Relaxed structures: AgCu4

Films of AgCu4 with (001) faces were cut to different thicknesses. Each has the bulk's composition, and bare surfaces. Indices refer to the conventional cell of the ordered crystal (C2/m). On the cubic axes of the simpler crystal in which Cu and Ag aren't told apart, (001) is of the type {210}. The in-plane lattice was held at the bulk's, and all atoms relaxed.

AgCu4 (C2/m), relaxed in r2SCAN:
{"group": "C2/m", "cell": {"a": 8.273, "b": 3.676, "c": 5.852, "beta": 134.7}, "sites": [["Ag", "2a", 0, 0, 0], ["Cu", "4i", 0.0945, 0.5, 0.787], ["Cu", "4i", 0.1931, 0, 0.5983]]}

AgCu4 (C2/m), relaxed in PBEsol:
{"group": "C2/m", "cell": {"a": 8.226, "b": 3.661, "c": 5.818, "beta": 134.75}, "sites": [["Ag", "2a", 0, 0, 0], ["Cu", "4i", 0.0948, 0.5, 0.788], ["Cu", "4i", 0.1936, 0, 0.5987]]}

AgCu4 (C2/m), relaxed in r2SCAN+D3(BJ)-ATM:
{"group": "C2/m", "cell": {"a": 8.244, "b": 3.664, "c": 5.832, "beta": 134.71}, "sites": [["Ag", "2a", 0, 0, 0], ["Cu", "4i", 0.0946, 0.5, 0.7872], ["Cu", "4i", 0.1931, 0, 0.5983]]}

The (001) surface of AgCu4 (C2/m), 4.1 Å film, relaxed in r2SCAN:
5
Lattice="4.5258 0.008 0 -1.5026 3.3599 0 0 0 16.3064" pbc="T T F"
Cu 0.893 0.399 6.642
Cu 1.519 2.695 7.289
Ag -0.743 1.684 8.153
Cu 1.521 0.68 9.017
Cu 2.148 2.977 9.664

The (001) surface of AgCu4 (C2/m), 4.1 Å film, relaxed in PBEsol:
5
Lattice="4.5015 0.0076 0 -1.4948 3.3425 0 0 0 16.3064" pbc="T T F"
Cu 0.877 0.392 6.649
Cu 1.512 2.682 7.292
Ag -0.739 1.675 8.153
Cu 1.512 0.676 9.014
Cu 2.147 2.966 9.658

The (001) surface of AgCu4 (C2/m), 4.1 Å film, relaxed in r2SCAN+D3(BJ)-ATM:
5
Lattice="4.5105 0.0089 0 -1.4968 3.3471 0 0 0 16.3064" pbc="T T F"
Cu 0.89 0.398 6.639
Cu 1.517 2.687 7.288
Ag -0.74 1.677 8.153
Cu 1.514 0.677 9.018
Cu 2.141 2.966 9.667

The (001) surface of AgCu4 (C2/m), 8.2 Å film, relaxed in r2SCAN:
10
Lattice="4.5258 0.008 0 -1.5026 3.3599 0 0 0 20.4283" pbc="T T F"
Cu 0.982 0.439 6.642
Cu 1.539 2.704 7.356
Ag 3.769 1.686 8.04
Cu 1.539 0.688 9.043
Cu 2.268 3.03 9.835
Cu 0.03 2.03 10.593
Cu 2.261 1.011 11.385
Ag 0.032 0.014 12.388
Cu 0.759 2.355 13.072
Cu 2.818 1.26 13.787

The (001) surface of AgCu4 (C2/m), 8.2 Å film, relaxed in PBEsol:
10
Lattice="4.5015 0.0076 0 -1.4948 3.3425 0 0 0 20.4283" pbc="T T F"
Cu 0.957 0.428 6.66
Cu 1.531 2.69 7.367
Ag 3.75 1.677 8.064
Cu 1.529 0.684 9.047
Cu 2.256 3.014 9.833
Cu 0.029 2.019 10.596
Cu 2.251 1.007 11.382
Ag 0.03 0.014 12.364
Cu 0.754 2.343 13.061
Cu 2.823 1.262 13.768

The (001) surface of AgCu4 (C2/m), 8.2 Å film, relaxed in r2SCAN+D3(BJ)-ATM:
10
Lattice="4.5105 0.0089 0 -1.4968 3.3471 0 0 0 20.4283" pbc="T T F"
Cu 0.976 0.436 6.644
Cu 1.536 2.695 7.36
Ag 3.758 1.681 8.049
Cu 1.534 0.686 9.046
Cu 2.26 3.019 9.836
Cu 0.031 2.022 10.592
Cu 2.254 1.008 11.382
Ag 0.03 0.013 12.379
Cu 0.755 2.346 13.068
Cu 2.812 1.258 13.784

The (001) surface of AgCu4 (C2/m), 12.4 Å film, relaxed in r2SCAN:
15
Lattice="4.5258 0.008 0 -1.5026 3.3599 0 0 0 24.5501" pbc="T T F"
Cu 0.988 0.442 6.635
Cu 1.548 2.708 7.337
Ag -0.745 1.683 8.037
Cu 1.547 0.692 9.034
Cu 2.268 3.03 9.802
Cu 0.062 2.044 10.596
Cu 2.275 1.018 11.388
Ag 0.017 0.008 12.275
Cu 0.783 2.366 13.162
Cu 2.996 1.34 13.954
Cu 0.79 0.353 14.749
Cu 1.511 2.692 15.516
Ag -0.723 1.693 16.513
Cu 1.51 0.675 17.213
Cu 2.07 2.942 17.915

The (001) surface of AgCu4 (C2/m), 12.4 Å film, relaxed in PBEsol:
15
Lattice="4.5015 0.0076 0 -1.4948 3.3425 0 0 0 24.5501" pbc="T T F"
Cu 0.966 0.432 6.662
Cu 1.54 2.694 7.358
Ag -0.741 1.674 8.069
Cu 1.537 0.688 9.048
Cu 2.256 3.014 9.814
Cu 0.058 2.032 10.607
Cu 2.264 1.012 11.398
Ag 0.017 0.008 12.275
Cu 0.777 2.353 13.152
Cu 2.983 1.334 13.943
Cu 0.786 0.351 14.737
Cu 1.504 2.678 15.502
Ag -0.719 1.684 16.481
Cu 1.501 0.671 17.192
Cu 2.076 2.934 17.888

The (001) surface of AgCu4 (C2/m), 12.4 Å film, relaxed in r2SCAN+D3(BJ)-ATM:
15
Lattice="4.5105 0.0089 0 -1.4968 3.3471 0 0 0 24.5501" pbc="T T F"
Cu 0.982 0.439 6.643
Cu 1.545 2.699 7.346
Ag -0.74 1.677 8.052
Cu 1.543 0.69 9.043
Cu 2.261 3.019 9.809
Cu 0.062 2.036 10.601
Cu 2.268 1.014 11.393
Ag 0.017 0.008 12.275
Cu 0.78 2.357 13.158
Cu 2.987 1.336 13.949
Cu 0.788 0.352 14.741
Cu 1.506 2.682 15.507
Ag -0.722 1.685 16.498
Cu 1.503 0.672 17.204
Cu 2.066 2.932 17.907
